Relaxed structures: SnGeSi

In SnGeSi, every Sn atom was replaced by C or Pb. Each began in the structure of SnGeSi, and the atoms and the lattice relaxed within its symmetry.

SnGeSi (P-3m1), relaxed in PBEsol:
{"group": "P-3m1", "cell": {"a": 4.112, "c": 10.396}, "sites": [["Ge", "2d", "1/3", "2/3", 0.8182], ["Si", "2c", 0, 0, 0.113], ["Sn", "2d", "1/3", "2/3", 0.5639]]}

SnGeSi (P-3m1), relaxed in HISS:
{"group": "P-3m1", "cell": {"a": 4.123, "c": 10.251}, "sites": [["Ge", "2d", "1/3", "2/3", 0.8157], ["Si", "2c", 0, 0, 0.1144], ["Sn", "2d", "1/3", "2/3", 0.5602]]}

SnGeSi (P-3m1), relaxed in HSE06:
{"group": "P-3m1", "cell": {"a": 4.14, "c": 10.348}, "sites": [["Ge", "2d", "1/3", "2/3", 0.8167], ["Si", "2c", 0, 0, 0.1137], ["Sn", "2d", "1/3", "2/3", 0.5614]]}

CGeSi (P-3m1), unstable to distortion according to a learned potential, relaxed in r2SCAN:
{"group": "P-3m1", "cell": {"a": 3.609, "c": 8.64}, "sites": [["C", "2d", "1/3", "2/3", 0.5267], ["Ge", "2d", "1/3", "2/3", 0.7521], ["Si", "2c", 0, 0, 0.134]]}

CGeSi (P-3m1), unstable to distortion according to a learned potential, relaxed in PBEsol:
{"group": "P-3m1", "cell": {"a": 3.563, "c": 8.696}, "sites": [["C", "2d", "1/3", "2/3", 0.5248], ["Ge", "2d", "1/3", "2/3", 0.7486], ["Si", "2c", 0, 0, 0.1328]]}

CGeSi (P-3m1), unstable to distortion according to a learned potential, relaxed in HSE06:
{"group": "P-3m1", "cell": {"a": 3.59, "c": 8.656}, "sites": [["C", "2d", "1/3", "2/3", 0.5268], ["Ge", "2d", "1/3", "2/3", 0.752], ["Si", "2c", 0, 0, 0.1336]]}

PbGeSi (P-3m1), unstable to distortion according to a learned potential, relaxed in PBEsol:
{"group": "P-3m1", "cell": {"a": 3.766, "c": 12.683}, "sites": [["Ge", "2d", "1/3", "2/3", 0.8362], ["Pb", "2d", "1/3", "2/3", 0.6144], ["Si", "2c", 0, 0, 0.0927]]}

PbGeSi (P-3m1), unstable to distortion according to a learned potential, relaxed in HISS:
{"group": "P-3m1", "cell": {"a": 3.768, "c": 12.798}, "sites": [["Ge", "2d", "1/3", "2/3", 0.8391], ["Pb", "2d", "1/3", "2/3", 0.6208], ["Si", "2c", 0, 0, 0.0914]]}

PbGeSi (P-3m1), unstable to distortion according to a learned potential, relaxed in HSE06:
{"group": "P-3m1", "cell": {"a": 3.748, "c": 13.058}, "sites": [["Ge", "2d", "1/3", "2/3", 0.8368], ["Pb", "2d", "1/3", "2/3", 0.6217], ["Si", "2c", 0, 0, 0.0896]]}

PbGeSi (P-3m1), held on the lattice of SnGeSi, relaxed in r2SCAN:
{"group": "P-3m1", "cell": {"a": 4.13, "c": 10.403}, "sites": [["Ge", "2d", "1/3", "2/3", 0.8335], ["Pb", "2d", "1/3", "2/3", 0.5761], ["Si", "2c", 0, 0, 0.1108]]}

PbGeSi (P-3m1), held on the lattice of SnGeSi, relaxed in PBEsol:
{"group": "P-3m1", "cell": {"a": 4.114, "c": 10.393}, "sites": [["Ge", "2d", "1/3", "2/3", 0.8371], ["Pb", "2d", "1/3", "2/3", 0.5791], ["Si", "2c", 0, 0, 0.1107]]}

PbGeSi (P-3m1), held on the lattice of SnGeSi, relaxed in HSE06:
{"group": "P-3m1", "cell": {"a": 4.139, "c": 10.339}, "sites": [["Ge", "2d", "1/3", "2/3", 0.8299], ["Pb", "2d", "1/3", "2/3", 0.5728], ["Si", "2c", 0, 0, 0.1114]]}
